Relaxed structures: Ba3ZrTi2O9

Biaxial strain was applied to Ba3ZrTi2O9 in the (100) plane. Positive strain is tensile. The atoms and the rest of the lattice relaxed, so that the only stress is the imposed one.

Ba3ZrTi2O9 (Amm2), +1% biaxial strain in the (100) plane, relaxed in PBE (VASP):
{"group": "Amm2", "cell": {"a": 12.041, "b": 5.966, "c": 6.021}, "sites": [["Ba", "2a", 0, 0, 0.9861], ["Ba", "4c", 0.3264, 0, 0.9944], ["O", "2a", 0, 0, 0.524], ["O", "4c", 0.3237, 0, 0.5202], ["O", "4e", 0.5, 0.2494, 0.2592], ["O", "8f", 0.1629, 0.2355, 0.2721], ["Ti", "4c", 0.1622, 0, 0.4681], ["Zr", "2b", 0.5, 0, 0.5042]]}

Ba3ZrTi2O9 (Amm2), +2% biaxial strain in the (100) plane, relaxed in PBE (VASP):
{"group": "Amm2", "cell": {"a": 11.961, "b": 6.026, "c": 6.08}, "sites": [["Ba", "2b", 0.5, 0, 0.0166], ["Ba", "4c", 0.1734, 0, 0.0079], ["O", "2b", 0.5, 0, 0.4732], ["O", "4c", 0.1764, 0, 0.477], ["O", "4d", 0, 0.2489, 0.7395], ["O", "8f", 0.3371, 0.2333, 0.7271], ["Ti", "4c", 0.3379, 0, 0.5346], ["Zr", "2a", 0, 0, 0.4973]]}

Ba3ZrTi2O9 (Amm2), +3% biaxial strain in the (100) plane, relaxed in PBE (VASP):
{"group": "Amm2", "cell": {"a": 11.882, "b": 6.085, "c": 6.14}, "sites": [["Ba", "2b", 0.5, 0, 0.0192], ["Ba", "4c", 0.1732, 0, 0.0109], ["O", "2b", 0.5, 0, 0.4703], ["O", "4c", 0.1766, 0, 0.4737], ["O", "4d", 0, 0.2481, 0.7376], ["O", "8f", 0.3372, 0.2311, 0.7263], ["Ti", "4c", 0.3381, 0, 0.5372], ["Zr", "2a", 0, 0, 0.5002]]}

Ba3ZrTi2O9 (Amm2), +3% biaxial strain in the (100) plane, other dimensions held, relaxed in PBE (VASP):
{"group": "Amm2", "cell": {"a": 12.121, "b": 6.085, "c": 6.14}, "sites": [["Ba", "2b", 0.5, 0, 0.0193], ["Ba", "4c", 0.1732, 0, 0.011], ["O", "2b", 0.5, 0, 0.4739], ["O", "4c", 0.1761, 0, 0.4773], ["O", "4d", 0, 0.249, 0.7371], ["O", "8f", 0.3371, 0.2317, 0.7243], ["Ti", "4c", 0.3378, 0, 0.5363], ["Zr", "2a", 0, 0, 0.4996]]}
